Relaxed structures from a DFT study of Sn on Al's site in AlN (P63mc)

They can include metastable forms, forms that only their symmetry keeps from distorting, and reference structures, such as a clean host or a free molecule. Many lattices were held, and may come from another functional.

A supercell with the defect (35 Al, 36 N and 1 Sn atoms, charge -1), relaxed in r2SCAN:
72
Lattice="9.3154 0 0 4.6577 8.0673 0 0 0 9.952" pbc="T T T"
Al 4.658 4.482 0.012
Al 9.316 7.171 0.007
Sn 9.315 1.794 0.099
N 3.087 1.78 1.9
N 6.224 1.78 1.9
N 4.656 4.48 1.904
N 7.778 4.472 1.9
N 10.849 4.472 1.9
N 6.21 7.188 1.9
N 9.313 7.169 1.903
N 12.417 7.188 1.9
Al 4.658 0.897 2.486
Al 3.095 3.579 2.484
Al 6.221 3.579 2.484
Al 4.658 6.287 2.484
Al 7.763 6.274 2.486
Al 10.868 6.274 2.486
Al 1.576 0.883 2.628
Al 7.74 0.883 2.627
Al 9.316 3.612 2.627
N 9.314 1.791 2.793
N 4.66 0.898 4.375
N 3.11 3.589 4.379
N 6.21 3.589 4.379
N 4.661 6.274 4.379
N 7.766 6.277 4.375
N 10.87 6.277 4.375
N 1.668 0.834 4.525
N 7.653 0.834 4.524
N 9.318 3.717 4.524
Al 9.316 1.793 4.769
Al 3.144 1.8 5.004
Al 6.173 1.8 5.003
Al 4.658 4.482 4.976
Al 7.738 4.512 5.003
Al 10.893 4.512 5.003
Al 6.224 7.135 5.004
Al 12.408 7.135 5.003
Al 9.316 7.171 4.974
N 9.313 1.791 6.794
N 3.14 1.817 6.876
N 6.171 1.817 6.875
N 4.656 4.48 6.88
N 7.719 4.499 6.875
N 10.907 4.499 6.875
N 6.204 7.124 6.876
N 12.423 7.124 6.875
N 9.313 7.169 6.882
Al 1.563 0.891 7.334
Al 7.753 0.89 7.334
Al 9.315 3.597 7.334
Al 4.658 0.899 7.488
Al 3.112 3.59 7.478
Al 6.203 3.589 7.478
Al 4.658 6.267 7.478
Al 7.761 6.273 7.488
Al 10.87 6.273 7.488
N 1.704 0.813 9.193
N 7.615 0.812 9.192
N 9.318 3.761 9.192
N 4.66 0.897 9.382
N 3.107 3.588 9.379
N 6.213 3.588 9.379
N 4.66 6.277 9.379
N 7.767 6.278 9.382
N 10.869 6.278 9.382
Al 3.108 1.779 9.942
Al 6.208 1.779 9.942
Al 7.774 4.492 9.942
Al 10.857 4.492 9.942
Al 6.224 7.176 9.942
Al 12.407 7.176 9.942

A supercell with the defect (95 Al, 96 N and 1 Sn atoms, charge -1), relaxed in r2SCAN:
192
Lattice="12.4205 0 0 6.2102 10.7565 0 0 0 14.928" pbc="T T T"
Al 3.122 1.781 0
Al 6.21 1.794 0.008
Al 9.299 1.781 -0.001
Al 4.653 4.479 0.006
Al 7.768 4.479 0.006
Al 10.869 4.503 0.001
Al 13.971 4.503 0
Al 6.21 7.177 0.006
Al 9.314 7.17 0.009
Al 12.421 7.171 0.004
Al 15.527 7.17 0.009
Al 7.781 9.851 0.001
Al 10.868 9.86 0.004
Al 13.974 9.86 0.004
Al 17.059 9.852 0
Sn 12.42 1.793 0.123
N 3.092 1.782 1.91
N 6.21 1.794 1.906
N 9.328 1.782 1.909
N 4.65 4.478 1.907
N 7.77 4.477 1.908
N 10.883 4.476 1.911
N 13.958 4.476 1.91
N 6.21 7.179 1.908
N 9.314 7.17 1.907
N 12.42 7.17 1.907
N 15.527 7.17 1.906
N 7.765 9.876 1.911
N 10.867 9.86 1.907
N 13.973 9.86 1.907
N 17.076 9.876 1.909
Al 4.657 0.898 2.499
Al 7.764 0.898 2.499
Al 3.09 3.577 2.503
Al 6.21 3.585 2.493
Al 9.331 3.577 2.503
Al 4.658 6.275 2.493
Al 7.763 6.275 2.493
Al 10.867 6.273 2.499
Al 13.974 6.273 2.499
Al 6.21 8.981 2.503
Al 9.313 8.964 2.499
Al 12.421 8.964 2.495
Al 15.528 8.964 2.499
Al 1.579 0.882 2.639
Al 10.843 0.882 2.638
Al 12.421 3.616 2.639
N 12.421 1.793 2.799
N 4.677 0.898 4.397
N 7.745 0.898 4.396
N 3.105 3.586 4.407
N 6.211 3.588 4.392
N 9.316 3.585 4.407
N 4.66 6.274 4.392
N 7.762 6.274 4.392
N 10.858 6.29 4.397
N 13.984 6.29 4.397
N 9.324 8.947 4.396
N 15.518 8.947 4.396
N 6.211 8.965 4.407
N 12.421 8.964 4.393
N 1.671 0.829 4.534
N 10.751 0.829 4.533
N 12.421 3.722 4.534
Al 12.421 1.793 4.783
Al 3.143 1.793 5.031
Al 6.21 1.795 4.985
Al 9.278 1.793 5.031
Al 4.66 4.483 4.982
Al 7.761 4.483 4.982
Al 10.849 4.514 5.031
Al 13.992 4.514 5.031
Al 6.21 7.169 4.982
Al 9.314 7.17 4.985
Al 12.42 7.17 4.981
Al 15.528 7.17 4.985
Al 7.782 9.828 5.031
Al 17.059 9.828 5.031
Al 10.867 9.86 4.981
Al 13.973 9.86 4.981
N 12.42 1.792 6.823
N 3.13 1.805 6.917
N 6.21 1.795 6.883
N 9.289 1.805 6.917
N 4.666 4.487 6.879
N 7.754 4.486 6.879
N 10.844 4.497 6.917
N 13.996 4.497 6.917
N 6.21 7.161 6.879
N 9.313 7.169 6.883
N 12.42 7.172 6.881
N 15.528 7.169 6.883
N 7.765 9.831 6.917
N 17.076 9.831 6.917
N 10.869 9.859 6.881
N 13.971 9.859 6.881
Al 1.541 0.903 7.418
Al 10.88 0.903 7.418
Al 12.421 3.572 7.418
Al 4.667 0.893 7.479
Al 7.754 0.893 7.479
Al 3.12 3.594 7.48
Al 6.21 3.587 7.473
Al 9.301 3.594 7.479
Al 4.659 6.274 7.473
Al 7.762 6.274 7.473
Al 10.867 6.284 7.479
Al 13.975 6.284 7.479
Al 6.21 8.947 7.479
Al 9.323 8.958 7.479
Al 12.421 8.964 7.471
Al 15.518 8.958 7.479
N 1.556 0.895 9.34
N 10.865 0.895 9.34
N 12.421 3.589 9.34
N 4.669 0.889 9.369
N 7.752 0.889 9.369
N 3.119 3.594 9.363
N 6.211 3.586 9.372
N 9.302 3.594 9.363
N 4.658 6.275 9.372
N 7.763 6.275 9.371
N 10.869 6.288 9.369
N 13.973 6.288 9.369
N 6.211 8.948 9.363
N 9.328 8.958 9.369
N 12.421 8.964 9.371
N 15.514 8.958 9.369
Al 3.111 1.795 9.921
Al 9.309 1.796 9.921
Al 12.421 1.793 9.913
Al 10.863 4.486 9.921
Al 13.978 4.486 9.921
Al 7.764 9.853 9.921
Al 17.078 9.853 9.921
Al 6.21 1.793 9.964
Al 4.661 4.484 9.965
Al 7.76 4.484 9.965
Al 6.21 7.168 9.965
Al 9.316 7.171 9.964
Al 12.421 7.174 9.963
Al 15.525 7.171 9.964
Al 10.87 9.859 9.964
Al 13.971 9.859 9.964
N 3.124 1.804 11.808
N 9.295 1.804 11.808
N 12.42 1.792 11.818
N 10.848 4.493 11.808
N 13.992 4.492 11.808
N 7.762 9.837 11.808
N 17.078 9.837 11.808
N 6.21 1.794 11.859
N 4.662 4.484 11.861
N 7.758 4.484 11.861
N 6.21 7.166 11.861
N 9.313 7.169 11.858
N 12.42 7.171 11.861
N 15.527 7.169 11.859
N 10.868 9.86 11.861
N 13.972 9.86 11.861
Al 1.577 0.882 12.354
Al 4.654 0.9 12.444
Al 7.767 0.9 12.444
Al 10.843 0.882 12.353
Al 3.101 3.583 12.427
Al 9.319 3.583 12.427
Al 12.42 3.614 12.354
Al 10.866 6.27 12.444
Al 13.975 6.27 12.444
Al 6.21 8.968 12.427
Al 9.31 8.965 12.444
Al 15.531 8.965 12.444
Al 6.21 3.585 12.451
Al 4.658 6.275 12.451
Al 7.763 6.275 12.451
Al 12.421 8.964 12.453
N 1.717 0.801 14.192
N 10.704 0.802 14.191
N 12.42 3.776 14.193
N 4.678 0.898 14.344
N 7.744 0.898 14.344
N 3.1 3.583 14.337
N 6.211 3.588 14.35
N 9.321 3.583 14.337
N 4.66 6.274 14.35
N 7.761 6.274 14.35
N 10.858 6.292 14.344
N 13.984 6.292 14.344
N 9.325 8.946 14.344
N 15.517 8.947 14.344
N 6.211 8.97 14.337
N 12.421 8.964 14.349

A supercell with the defect (35 Al, 36 N and 1 Sn atoms, charge -1), relaxed in HSE06 with r2SCAN's correction to the forces for the k-mesh:
72
Lattice="9.3133 0 0 4.6567 8.0656 0 0 0 9.9491" pbc="T T T"
Al 4.657 4.481 0.012
Al 9.314 7.17 0.007
Sn 9.313 1.793 0.095
N 3.086 1.779 1.899
N 6.222 1.779 1.899
N 4.654 4.479 1.904
N 7.776 4.471 1.899
N 10.846 4.471 1.899
N 6.209 7.186 1.899
N 9.311 7.167 1.903
N 12.414 7.186 1.899
Al 4.657 0.897 2.485
Al 3.094 3.578 2.482
Al 6.22 3.578 2.482
Al 4.657 6.286 2.482
Al 7.761 6.273 2.485
Al 10.866 6.273 2.485
Al 1.575 0.883 2.626
Al 7.74 0.884 2.625
Al 9.313 3.609 2.625
N 9.312 1.79 2.8
N 4.659 0.898 4.374
N 3.11 3.589 4.378
N 6.209 3.589 4.378
N 4.66 6.273 4.378
N 7.764 6.276 4.374
N 10.868 6.276 4.374
N 1.669 0.833 4.524
N 7.65 0.833 4.523
N 9.316 3.718 4.523
Al 9.314 1.792 4.766
Al 3.143 1.8 5.002
Al 6.171 1.8 5.002
Al 4.657 4.481 4.974
Al 7.737 4.511 5.002
Al 10.891 4.511 5.002
Al 6.223 7.133 5.002
Al 12.405 7.133 5.002
Al 9.314 7.17 4.972
N 9.311 1.79 6.79
N 3.139 1.817 6.874
N 6.169 1.816 6.874
N 4.654 4.479 6.878
N 7.718 4.498 6.874
N 10.904 4.498 6.874
N 6.203 7.122 6.874
N 12.42 7.122 6.874
N 9.311 7.167 6.881
Al 1.562 0.891 7.33
Al 7.752 0.891 7.33
Al 9.313 3.596 7.33
Al 4.657 0.899 7.486
Al 3.111 3.589 7.476
Al 6.202 3.589 7.476
Al 4.657 6.265 7.476
Al 7.759 6.272 7.485
Al 10.868 6.272 7.485
N 1.695 0.818 9.192
N 7.622 0.817 9.191
N 9.316 3.75 9.191
N 4.659 0.896 9.38
N 3.107 3.587 9.377
N 6.212 3.587 9.377
N 4.659 6.276 9.377
N 7.766 6.277 9.379
N 10.866 6.277 9.379
Al 3.106 1.779 9.939
Al 6.208 1.778 9.939
Al 7.773 4.49 9.939
Al 10.854 4.49 9.939
Al 6.222 7.176 9.939
Al 12.405 7.175 9.939

A supercell with the defect (35 Al, 36 N and 1 Sn atoms, charge -1), relaxed in PBEsol with r2SCAN's correction to the forces for the k-mesh:
72
Lattice="9.3391 0 0 4.6695 8.0879 0 0 0 9.9644" pbc="T T T"
Al 4.67 4.494 0.012
Al 9.34 7.19 0.006
Sn 9.341 1.8 0.113
N 3.095 1.784 1.902
N 6.239 1.784 1.902
N 4.667 4.491 1.909
N 7.797 4.483 1.903
N 10.876 4.483 1.902
N 6.225 7.205 1.903
N 9.337 7.187 1.906
N 12.448 7.205 1.903
Al 4.67 0.899 2.487
Al 3.103 3.588 2.485
Al 6.236 3.588 2.485
Al 4.669 6.302 2.485
Al 7.782 6.29 2.487
Al 10.896 6.29 2.487
Al 1.583 0.883 2.627
Al 7.756 0.883 2.627
Al 9.339 3.625 2.626
N 9.336 1.794 2.787
N 4.672 0.9 4.38
N 3.119 3.599 4.384
N 6.226 3.598 4.385
N 4.673 6.29 4.385
N 7.786 6.293 4.38
N 10.898 6.294 4.381
N 1.67 0.837 4.53
N 7.675 0.837 4.53
N 9.342 3.724 4.53
Al 9.34 1.797 4.777
Al 3.153 1.806 5.009
Al 6.187 1.806 5.009
Al 4.67 4.494 4.982
Al 7.756 4.523 5.009
Al 10.923 4.524 5.009
Al 6.239 7.152 5.009
Al 9.339 7.19 4.979
Al 12.44 7.152 5.009
N 9.336 1.795 6.795
N 3.148 1.822 6.886
N 6.186 1.821 6.887
N 4.667 4.491 6.89
N 7.738 4.51 6.885
N 10.935 4.51 6.886
N 6.219 7.141 6.886
N 12.454 7.141 6.886
N 9.337 7.187 6.892
Al 1.565 0.894 7.34
Al 7.774 0.894 7.341
Al 9.339 3.604 7.339
Al 4.669 0.9 7.499
Al 3.12 3.599 7.488
Al 6.218 3.598 7.488
Al 4.67 6.282 7.488
Al 7.781 6.289 7.498
Al 10.897 6.289 7.498
N 1.706 0.817 9.205
N 7.641 0.818 9.207
N 9.342 3.768 9.204
N 4.673 0.899 9.396
N 3.116 3.598 9.393
N 6.228 3.598 9.393
N 4.673 6.293 9.393
N 7.787 6.295 9.397
N 10.897 6.295 9.396
Al 3.115 1.785 9.954
Al 6.226 1.785 9.954
Al 7.794 4.502 9.954
Al 10.885 4.502 9.954
Al 6.238 7.196 9.954
Al 12.441 7.196 9.954
